Relaxed structures: FeTaN2

Films of FeTaN2 with (11-20) faces were cut to different thicknesses. Each has the bulk's composition, and bare surfaces. The in-plane lattice was held at the bulk's, and all atoms relaxed.

The (11-20) surface of FeTaN2 (P-6m2), 4.4 Å film, spin-polarized, relaxed in PBE (GPAW):
12
Lattice="5.4881 0 0 0 5.0964 0 0 0 15.9437" pbc="T T F"
Ta 0 2.654 6.573
N 1.352 4.108 6.595
N 4.136 4.108 6.595
Fe 2.744 2.804 6.883
N 1.336 1.656 7.972
N 4.152 1.656 7.972
Ta 0 5.018 7.972
Fe 2.744 5.094 7.972
Fe 2.744 2.804 9.061
N 1.352 4.108 9.349
N 4.136 4.108 9.349
Ta 0 2.654 9.37

The (11-20) surface of FeTaN2 (P-6m2), 5.9 Å film, spin-polarized, relaxed in PBE (GPAW):
16
Lattice="5.4881 0 0 0 5.0964 0 0 0 17.4156" pbc="T T F"
Ta 0 2.716 6.524
N 1.429 4.104 6.65
N 4.059 4.104 6.65
Fe 2.744 0.26 7.28
Fe 2.744 2.764 7.291
N 1.268 1.567 7.738
N 4.22 1.567 7.738
Ta 0 5.003 8.016
Ta 0 2.455 9.4
N 1.268 4.115 9.677
N 4.22 4.115 9.677
Fe 2.744 0.216 10.124
Fe 2.744 2.808 10.136
N 1.429 1.556 10.766
N 4.059 1.556 10.766
Ta 0 0.167 10.892

The (11-20) surface of FeTaN2 (P-6m2), 7.4 Å film, spin-polarized, relaxed in PBE (GPAW):
20
Lattice="5.4881 0 0 0 5.0964 0 0 0 18.8874" pbc="T T F"
Ta 0 2.661 6.525
N 1.381 4.076 6.646
N 4.107 4.076 6.646
Fe 2.744 2.771 6.967
N 1.328 1.677 7.891
N 4.16 1.677 7.891
Ta 0 5.058 7.919
Fe 2.744 0.023 8.027
Ta 0 2.54 9.444
Fe 2.744 2.647 9.444
N 1.293 4.267 9.444
N 4.195 4.267 9.444
Fe 2.744 0.023 10.861
N 1.328 1.677 10.996
N 4.16 1.677 10.996
Ta 0 5.058 10.968
Fe 2.744 2.771 11.921
N 1.381 4.076 12.241
N 4.107 4.076 12.241
Ta 0 2.661 12.362

The (11-20) surface of FeTaN2 (P-6m2), 8.8 Å film, spin-polarized, relaxed in PBE (GPAW):
24
Lattice="5.4881 0 0 0 5.0964 0 0 0 20.3593" pbc="T T F"
Ta 0 2.684 6.458
N 1.421 4.108 6.575
N 4.067 4.108 6.575
Fe 2.744 2.728 6.999
Fe 2.744 0.284 7.16
N 1.278 1.574 7.695
N 4.21 1.574 7.695
Ta 0 4.976 7.96
Ta 0 2.451 9.359
N 1.294 4.17 9.542
N 4.194 4.17 9.542
Fe 2.744 0.3 10.063
Fe 2.744 2.848 10.296
N 1.294 1.622 10.817
N 4.194 1.622 10.817
Ta 0 4.999 11
Ta 0 2.428 12.399
N 1.278 4.122 12.664
N 4.21 4.122 12.664
Fe 2.744 2.832 13.2
Fe 2.744 0.18 13.36
N 1.421 1.56 13.784
N 4.067 1.56 13.784
Ta 0 0.136 13.902
